Relaxed structures: Pb2AlNbO6

One point defect at a time was put into Pb2AlNbO6: O vacancy (next to 1 Al and 1 Nb); O vacancy (next to 2 Al); Al interstitial. The perfect cell has 30 atoms. Its lattice was held, and the atoms relaxed.

A neutral O vacancy (next to 1 Al and 1 Nb) in Pb2AlNbO6 (P4/mmm), 30-atom cell, relaxed in PBE (VASP):
{"group": "Cmm2", "cell": {"a": 5.635, "b": 16.904, "c": 7.891}, "sites": [["Al", "2a", 0, 0, 0.991], ["Al", "4e", 0, 0.3332, 0.0017], ["Nb", "2a", 0, 0, 0.5168], ["Nb", "4e", 0, 0.3331, 0.4982], ["O", "2a", 0, 0, 0.7545], ["O", "4c", 0.25, 0.25, 0.499], ["O", "4c", 0.25, 0.25, 0.9959], ["O", "4e", 0, 0.335, 0.7525], ["O", "4e", 0, 0.3352, 0.2449], ["O", "8f", 0.2457, 0.0822, 0.9978], ["O", "8f", 0.2465, 0.0823, 0.4923], ["Pb", "2b", 0, 0.5, 0.2335], ["Pb", "2b", 0, 0.5, 0.7922], ["Pb", "4e", 0, 0.1605, 0.2244], ["Pb", "4e", 0, 0.1722, 0.7855]]}

A neutral O vacancy (next to 2 Al) in Pb2AlNbO6 (P4/mmm), 30-atom cell, spin-polarized, relaxed in PBE (VASP):
{"group": "P2/m", "cell": {"a": 5.635, "b": 7.891, "c": 8.909, "beta": 108.43}, "sites": [["Al", "1d", 0.5, 0, 0], ["Al", "2m", 0.12, 0, 0.3165], ["Nb", "1e", 0.5, 0.5, 0], ["Nb", "2n", 0.161, 0.5, 0.3333], ["O", "1c", 0, 0, 0.5], ["O", "1f", 0, 0.5, 0.5], ["O", "1h", 0.5, 0.5, 0.5], ["O", "2j", 0.5, 0.2466, 0], ["O", "2m", 0.1903, 0, 0.8331], ["O", "2m", 0.3106, 0, 0.165], ["O", "2n", 0.1658, 0.5, 0.8333], ["O", "2n", 0.3309, 0.5, 0.1666], ["O", "4o", 0.1641, 0.2433, 0.3334], ["Pb", "2i", 0, 0.2268, 0], ["Pb", "4o", 0.3563, 0.2171, 0.6625]]}

A neutral Al interstitial in Pb2AlNbO6 (P4/mmm), 30-atom cell, relaxed in PBE (VASP):
{"group": "Cmmm", "cell": {"a": 5.635, "b": 16.904, "c": 7.891}, "sites": [["Al", "2a", 0, 0, 0], ["Al", "2c", 0, 0.5, 0.5], ["Al", "4i", 0, 0.3284, 0], ["Nb", "2d", 0, 0, 0.5], ["Nb", "4j", 0, 0.3278, 0.5], ["O", "4e", 0.25, 0.25, 0], ["O", "4f", 0.25, 0.25, 0.5], ["O", "4k", 0, 0, 0.2453], ["O", "8n", 0, 0.3327, 0.2474], ["O", "8p", 0.233, 0.0906, 0], ["O", "8q", 0.2371, 0.421, 0.5], ["Pb", "4l", 0, 0.5, 0.1747], ["Pb", "8n", 0, 0.1651, 0.2156]]}
